Relaxed structures: Fe2Co3Ni3

Biaxial strain was applied to Fe2Co3Ni3 in the (001) plane. Positive strain is tensile. The atoms and the rest of the lattice relaxed, so that the only stress is the imposed one.

Fe2Co3Ni3 (P4mm), -3% biaxial strain in the (001) plane, spin-polarized, relaxed in PBEsol (VASP):
{"group": "P4mm", "cell": {"a": 3.382, "c": 7.216}, "sites": [["Co", "1b", 0.5, 0.5, 0.9974], ["Co", "2c", 0, 0.5, 0.2515], ["Fe", "1a", 0, 0, 0.0017], ["Fe", "1a", 0, 0, 0.4977], ["Ni", "1b", 0.5, 0.5, 0.5004], ["Ni", "2c", 0, 0.5, 0.7499]]}

Fe2Co3Ni3 (P4mm), -1.5% biaxial strain in the (001) plane, spin-polarized, relaxed in PBEsol (VASP):
{"group": "P4mm", "cell": {"a": 3.435, "c": 7.087}, "sites": [["Co", "1b", 0.5, 0.5, 0.9988], ["Co", "2c", 0, 0.5, 0.251], ["Fe", "1a", 0, 0, 0.0018], ["Fe", "1a", 0, 0, 0.4969], ["Ni", "1b", 0.5, 0.5, 0.5001], ["Ni", "2c", 0, 0.5, 0.7502]]}

Fe2Co3Ni3 (P4mm), +1.5% biaxial strain in the (001) plane, spin-polarized, relaxed in PBEsol (VASP):
{"group": "P4mm", "cell": {"a": 3.539, "c": 6.834}, "sites": [["Co", "1b", 0.5, 0.5, 0.0011], ["Co", "2c", 0, 0.5, 0.2504], ["Fe", "1a", 0, 0, 0.0021], ["Fe", "1a", 0, 0, 0.4955], ["Ni", "1b", 0.5, 0.5, 0.4997], ["Ni", "2c", 0, 0.5, 0.7504]]}

Fe2Co3Ni3 (P4mm), +3% biaxial strain in the (001) plane, spin-polarized, relaxed in PBEsol (VASP):
{"group": "P4mm", "cell": {"a": 3.592, "c": 6.705}, "sites": [["Co", "1b", 0.5, 0.5, 0.0017], ["Co", "2c", 0, 0.5, 0.2503], ["Fe", "1a", 0, 0, 0.0023], ["Fe", "1a", 0, 0, 0.4948], ["Ni", "1b", 0.5, 0.5, 0.4998], ["Ni", "2c", 0, 0.5, 0.7504]]}

Fe2Co3Ni3 (P4mm), +3% biaxial strain in the (001) plane, other dimensions held, spin-polarized, relaxed in PBEsol (VASP):
{"group": "P4mm", "cell": {"a": 3.592, "c": 6.959}, "sites": [["Co", "1b", 0.5, 0.5, 0.0015], ["Co", "2c", 0, 0.5, 0.2504], ["Fe", "1a", 0, 0, 0.0021], ["Fe", "1a", 0, 0, 0.495], ["Ni", "1b", 0.5, 0.5, 0.4996], ["Ni", "2c", 0, 0.5, 0.7506]]}
